Relaxed structures: Ni

Films of Ni were cut with (001), (110), (111) or (311) faces. Each has the bulk's composition, and bare surfaces. The in-plane lattice was held at the bulk's, and all atoms relaxed.

The (001) surface of Ni (Fm-3m), 12.1 Å film, spin-polarized, relaxed in PBEsol (VASP):
7
Lattice="2.4472 0 0 0 2.4472 0 0 0 23.3825" pbc="T T F"
Ni 0.612 0.612 6.542
Ni 1.835 1.835 8.214
Ni 0.612 0.612 9.956
Ni 1.835 1.835 11.691
Ni 0.612 0.612 13.426
Ni 1.835 1.835 15.168
Ni 0.612 0.612 16.84

The (110) surface of Ni (Fm-3m), 12.2 Å film, spin-polarized, relaxed in PBEsol (VASP):
10
Lattice="2.4472 0 0 0 3.4608 0 0 0 24.0123" pbc="T T F"
Ni 1.835 0.865 6.589
Ni 0.612 2.596 7.69
Ni 1.835 0.865 8.951
Ni 0.612 2.596 10.175
Ni 1.835 0.865 11.387
Ni 0.612 2.596 12.625
Ni 1.835 0.865 13.837
Ni 0.612 2.596 15.062
Ni 1.835 0.865 16.323
Ni 0.612 2.596 17.423

The (111) surface of Ni (Fm-3m), 12.0 Å film, spin-polarized, relaxed in PBEsol (VASP):
6
Lattice="2.4472 0 0 -1.2236 2.1193 0 0 0 22.9906" pbc="T T F"
Ni 0.612 0.353 6.525
Ni 0.612 1.766 8.497
Ni -0.612 1.06 10.495
Ni 0.612 0.353 12.495
Ni 0.612 1.766 14.493
Ni -0.612 1.06 16.466

The (311) surface of Ni (Fm-3m), 11.5 Å film, spin-polarized, relaxed in PBEsol (VASP):
11
Lattice="4.2386 0 0 -0.7064 2.343 0 0 0 23.4348" pbc="T T F"
Ni 1.748 1.805 6.612
Ni 0.337 0.102 7.501
Ni 2.484 0.749 8.599
Ni 0.356 1.385 9.625
Ni 2.476 2.025 10.673
Ni 1.06 0.32 11.717
Ni 3.176 0.957 12.762
Ni 1.057 1.597 13.81
Ni 3.168 2.233 14.836
Ni 1.782 0.537 15.934
Ni -0.335 1.177 16.823
